Crystal record: ZrSc3Ru4 (Im-3m)

This crystal was built from ZrRu (Pm-3m) by replacing 75% of the Zr by Sc in an ordered pattern.

Method
The geometry is from PBEsol (Quantum ESPRESSO, 40 Ry cutoff) under symmetry constraints. Values from the machine-learned potential PET-OMAD-S follow a separate relaxation.

Computing times, on virtual CPUs of a shared Intel Xeon server
Method | k-points | One run
PBEsol (Quantum ESPRESSO) | 8×8×8 | 2.2 min on 4 CPUs
PET-OMAD-S | n/a | under 1 s on 1 CPU
One run is the wall time to compute the 8-atom cell from scratch, at fixed geometry with those k-points, plus any analysis of its bands, orbitals and charges, which differs between methods.

The thermal expansion is from quasi-harmonic theory to first order, for the perfect crystal. Against 85 measured crystals, PBEsol's mean coefficient was typically 8% off in insulators and 12% in metals, mostly too low, and one time in ten a quarter off or more. The phonons were computed in supercells, with k-meshes of their own and a smearing of 0.3 eV. The learned potential's expansion is only a rough guide: typically 10% off PBEsol's, and at times a third or more. A metal's electrons add a small part, which the learned potential leaves out. The heat capacity is that of harmonic phonons and any free electrons at the static lattice, with the work of expansion. Against 97 measured crystals, PBEsol's heat capacity was typically 1.5% off, and one time in ten 5% or more.

Structure
Cubic, Im-3m (No. 229), with a = 6.359 Å
Sc 6b (0, 0, 1/2)
Zr 2a (0, 0, 0)
Ru 8c (1/4, 1/4, 1/4)

Properties
Method | Formation energy (eV/atom) | Volume per atom (Å³) | Mean linear thermal expansion coefficient at 300 K (10⁻⁶/K) | Heat capacity at constant pressure at 300 K (J/(K·mol of atoms))
PBEsol | −0.565 | 16.07 | 8.08 | 24.1
PET-OMAD-S | −0.577 | 16.03 | 8.94 | 23.6

It has no band gap in PBEsol.

Stability
At 0 K, PBEsol finds no imaginary vibration at the zone centre. Its PBEsol energy of mixing from ZrRu and ScRu in the Pm-3m structure is −36 meV/atom.